Relaxed structures: W3MoGeSi7

In W3MoGeSi7, every Mo atom was replaced by V, Nb or Ta. Each began in the structure of W3MoGeSi7, and the atoms and the lattice relaxed within its symmetry.

W3MoGeSi7 (P4mm), relaxed in PBEsol (our DFT code):
{"group": "P4mm", "cell": {"a": 3.213, "c": 15.724}, "sites": [["Ge", "1b", 0.5, 0.5, 0.0815], ["Mo", "1a", 0, 0, 0.9966], ["Si", "1a", 0, 0, 0.171], ["Si", "1a", 0, 0, 0.3347], ["Si", "1a", 0, 0, 0.667], ["Si", "1a", 0, 0, 0.8313], ["Si", "1b", 0.5, 0.5, 0.4186], ["Si", "1b", 0.5, 0.5, 0.5827], ["Si", "1b", 0.5, 0.5, 0.9149], ["W", "1a", 0, 0, 0.5004], ["W", "1b", 0.5, 0.5, 0.2527], ["W", "1b", 0.5, 0.5, 0.7486]]}

W3MoGeSi7 (P4mm), relaxed in vdW-DF3-opt2 (Quantum ESPRESSO):
{"group": "P4mm", "cell": {"a": 3.238, "c": 15.827}, "sites": [["Ge", "1b", 0.5, 0.5, 0.0812], ["Mo", "1a", 0, 0, 0.9966], ["Si", "1a", 0, 0, 0.1712], ["Si", "1a", 0, 0, 0.3346], ["Si", "1a", 0, 0, 0.6671], ["Si", "1a", 0, 0, 0.8311], ["Si", "1b", 0.5, 0.5, 0.4188], ["Si", "1b", 0.5, 0.5, 0.5825], ["Si", "1b", 0.5, 0.5, 0.915], ["W", "1a", 0, 0, 0.5004], ["W", "1b", 0.5, 0.5, 0.2527], ["W", "1b", 0.5, 0.5, 0.7486]]}

W3MoGeSi7 (P4mm), relaxed in rVV10 (VASP):
{"group": "P4mm", "cell": {"a": 3.259, "c": 15.948}, "sites": [["Ge", "1b", 0.5, 0.5, 0.0813], ["Mo", "1a", 0, 0, 0.9953], ["Si", "1a", 0, 0, 0.1725], ["Si", "1a", 0, 0, 0.3356], ["Si", "1a", 0, 0, 0.6668], ["Si", "1a", 0, 0, 0.8307], ["Si", "1b", 0.5, 0.5, 0.419], ["Si", "1b", 0.5, 0.5, 0.5827], ["Si", "1b", 0.5, 0.5, 0.9139], ["W", "1a", 0, 0, 0.5006], ["W", "1b", 0.5, 0.5, 0.2536], ["W", "1b", 0.5, 0.5, 0.748]]}

W3MoGeSi7 (P4mm), relaxed in r2SCAN (our DFT code):
{"group": "P4mm", "cell": {"a": 3.223, "c": 15.713}, "sites": [["Ge", "1b", 0.5, 0.5, 0.0815], ["Mo", "1a", 0, 0, 0.9964], ["Si", "1a", 0, 0, 0.1715], ["Si", "1a", 0, 0, 0.3348], ["Si", "1a", 0, 0, 0.667], ["Si", "1a", 0, 0, 0.831], ["Si", "1b", 0.5, 0.5, 0.4188], ["Si", "1b", 0.5, 0.5, 0.5825], ["Si", "1b", 0.5, 0.5, 0.9147], ["W", "1a", 0, 0, 0.5005], ["W", "1b", 0.5, 0.5, 0.2528], ["W", "1b", 0.5, 0.5, 0.7484]]}

W3VGeSi7 (P4mm), relaxed in vdW-DF3-opt2 (Quantum ESPRESSO):
{"group": "P4mm", "cell": {"a": 3.217, "c": 15.821}, "sites": [["Ge", "1b", 0.5, 0.5, 0.0781], ["Si", "1a", 0, 0, 0.1674], ["Si", "1a", 0, 0, 0.3335], ["Si", "1a", 0, 0, 0.6681], ["Si", "1a", 0, 0, 0.835], ["Si", "1b", 0.5, 0.5, 0.4177], ["Si", "1b", 0.5, 0.5, 0.5834], ["Si", "1b", 0.5, 0.5, 0.9175], ["V", "1a", 0, 0, 0.9971], ["W", "1a", 0, 0, 0.5006], ["W", "1b", 0.5, 0.5, 0.2522], ["W", "1b", 0.5, 0.5, 0.7495]]}

W3VGeSi7 (P4mm), relaxed in rVV10 (VASP):
{"group": "P4mm", "cell": {"a": 3.237, "c": 15.94}, "sites": [["Ge", "1b", 0.5, 0.5, 0.0781], ["Si", "1a", 0, 0, 0.1688], ["Si", "1a", 0, 0, 0.3346], ["Si", "1a", 0, 0, 0.6676], ["Si", "1a", 0, 0, 0.8347], ["Si", "1b", 0.5, 0.5, 0.4179], ["Si", "1b", 0.5, 0.5, 0.5837], ["Si", "1b", 0.5, 0.5, 0.9163], ["V", "1a", 0, 0, 0.9957], ["W", "1a", 0, 0, 0.5008], ["W", "1b", 0.5, 0.5, 0.253], ["W", "1b", 0.5, 0.5, 0.7489]]}

W3VGeSi7 (P4mm), relaxed in r2SCAN (our DFT code):
{"group": "P4mm", "cell": {"a": 3.202, "c": 15.704}, "sites": [["Ge", "1b", 0.5, 0.5, 0.0785], ["Si", "1a", 0, 0, 0.1678], ["Si", "1a", 0, 0, 0.3337], ["Si", "1a", 0, 0, 0.6679], ["Si", "1a", 0, 0, 0.8348], ["Si", "1b", 0.5, 0.5, 0.4178], ["Si", "1b", 0.5, 0.5, 0.5834], ["Si", "1b", 0.5, 0.5, 0.9171], ["V", "1a", 0, 0, 0.9969], ["W", "1a", 0, 0, 0.5006], ["W", "1b", 0.5, 0.5, 0.2522], ["W", "1b", 0.5, 0.5, 0.7493]]}

W3NbGeSi7 (P4mm), relaxed in vdW-DF3-opt2 (Quantum ESPRESSO):
{"group": "P4mm", "cell": {"a": 3.247, "c": 16.037}, "sites": [["Ge", "1b", 0.5, 0.5, 0.0854], ["Nb", "1a", 0, 0, 0.9971], ["Si", "1a", 0, 0, 0.1738], ["Si", "1a", 0, 0, 0.3364], ["Si", "1a", 0, 0, 0.6651], ["Si", "1a", 0, 0, 0.8283], ["Si", "1b", 0.5, 0.5, 0.4193], ["Si", "1b", 0.5, 0.5, 0.5817], ["Si", "1b", 0.5, 0.5, 0.911], ["W", "1a", 0, 0, 0.5005], ["W", "1b", 0.5, 0.5, 0.2562], ["W", "1b", 0.5, 0.5, 0.7452]]}

W3NbGeSi7 (P4mm), relaxed in rVV10 (VASP):
{"group": "P4mm", "cell": {"a": 3.27, "c": 16.164}, "sites": [["Ge", "1b", 0.5, 0.5, 0.0859], ["Nb", "1a", 0, 0, 0.9956], ["Si", "1a", 0, 0, 0.1755], ["Si", "1a", 0, 0, 0.3374], ["Si", "1a", 0, 0, 0.6646], ["Si", "1a", 0, 0, 0.8277], ["Si", "1b", 0.5, 0.5, 0.4197], ["Si", "1b", 0.5, 0.5, 0.5818], ["Si", "1b", 0.5, 0.5, 0.9095], ["W", "1a", 0, 0, 0.5007], ["W", "1b", 0.5, 0.5, 0.2571], ["W", "1b", 0.5, 0.5, 0.7446]]}

W3NbGeSi7 (P4mm), relaxed in r2SCAN (our DFT code):
{"group": "P4mm", "cell": {"a": 3.234, "c": 15.932}, "sites": [["Ge", "1b", 0.5, 0.5, 0.0862], ["Nb", "1a", 0, 0, 0.9968], ["Si", "1a", 0, 0, 0.1747], ["Si", "1a", 0, 0, 0.3367], ["Si", "1a", 0, 0, 0.6648], ["Si", "1a", 0, 0, 0.8277], ["Si", "1b", 0.5, 0.5, 0.4196], ["Si", "1b", 0.5, 0.5, 0.5815], ["Si", "1b", 0.5, 0.5, 0.9101], ["W", "1a", 0, 0, 0.5005], ["W", "1b", 0.5, 0.5, 0.2565], ["W", "1b", 0.5, 0.5, 0.7449]]}

W3TaGeSi7 (P4mm), relaxed in PBEsol (our DFT code):
{"group": "P4mm", "cell": {"a": 3.223, "c": 15.914}, "sites": [["Ge", "1b", 0.5, 0.5, 0.0857], ["Si", "1a", 0, 0, 0.1738], ["Si", "1a", 0, 0, 0.3365], ["Si", "1a", 0, 0, 0.665], ["Si", "1a", 0, 0, 0.8283], ["Si", "1b", 0.5, 0.5, 0.4192], ["Si", "1b", 0.5, 0.5, 0.5818], ["Si", "1b", 0.5, 0.5, 0.9109], ["Ta", "1a", 0, 0, 0.9969], ["W", "1a", 0, 0, 0.5005], ["W", "1b", 0.5, 0.5, 0.2558], ["W", "1b", 0.5, 0.5, 0.7456]]}

W3TaGeSi7 (P4mm), relaxed in vdW-DF3-opt2 (Quantum ESPRESSO):
{"group": "P4mm", "cell": {"a": 3.248, "c": 16.014}, "sites": [["Ge", "1b", 0.5, 0.5, 0.0854], ["Si", "1a", 0, 0, 0.174], ["Si", "1a", 0, 0, 0.3363], ["Si", "1a", 0, 0, 0.6651], ["Si", "1a", 0, 0, 0.8281], ["Si", "1b", 0.5, 0.5, 0.4194], ["Si", "1b", 0.5, 0.5, 0.5816], ["Si", "1b", 0.5, 0.5, 0.9112], ["Ta", "1a", 0, 0, 0.997], ["W", "1a", 0, 0, 0.5005], ["W", "1b", 0.5, 0.5, 0.2558], ["W", "1b", 0.5, 0.5, 0.7456]]}

W3TaGeSi7 (P4mm), relaxed in rVV10 (VASP):
{"group": "P4mm", "cell": {"a": 3.27, "c": 16.139}, "sites": [["Ge", "1b", 0.5, 0.5, 0.0858], ["Si", "1a", 0, 0, 0.1754], ["Si", "1a", 0, 0, 0.3373], ["Si", "1a", 0, 0, 0.6647], ["Si", "1a", 0, 0, 0.8276], ["Si", "1b", 0.5, 0.5, 0.4197], ["Si", "1b", 0.5, 0.5, 0.5818], ["Si", "1b", 0.5, 0.5, 0.9099], ["Ta", "1a", 0, 0, 0.9955], ["W", "1a", 0, 0, 0.5007], ["W", "1b", 0.5, 0.5, 0.2567], ["W", "1b", 0.5, 0.5, 0.745]]}

W3TaGeSi7 (P4mm), relaxed in r2SCAN (our DFT code):
{"group": "P4mm", "cell": {"a": 3.234, "c": 15.901}, "sites": [["Ge", "1b", 0.5, 0.5, 0.0858], ["Si", "1a", 0, 0, 0.1746], ["Si", "1a", 0, 0, 0.3366], ["Si", "1a", 0, 0, 0.665], ["Si", "1a", 0, 0, 0.8277], ["Si", "1b", 0.5, 0.5, 0.4196], ["Si", "1b", 0.5, 0.5, 0.5815], ["Si", "1b", 0.5, 0.5, 0.9106], ["Ta", "1a", 0, 0, 0.9967], ["W", "1a", 0, 0, 0.5005], ["W", "1b", 0.5, 0.5, 0.256], ["W", "1b", 0.5, 0.5, 0.7454]]}
